Relaxed structures: Sr2ZnS3

In Sr2ZnS3, a fraction x of the Sr atoms was replaced by Ba. Every composition used one cell of 24 atoms with 8 of these sites, and the atoms and the lattice relaxed.

Ba2ZnS3 (Pnma), relaxed in PBE (VASP):
{"group": "Pnma", "cell": {"a": 8.932, "b": 4.298, "c": 17.179}, "sites": [["Ba", "4c", 0.0825, 0.75, 0.7135], ["Ba", "4c", 0.2499, 0.25, 0.9566], ["S", "4c", 0.0079, 0.25, 0.1021], ["S", "4c", 0.1313, 0.25, 0.5718], ["S", "4c", 0.1787, 0.75, 0.2716], ["Zn", "4c", 0.1355, 0.75, 0.1355]]}
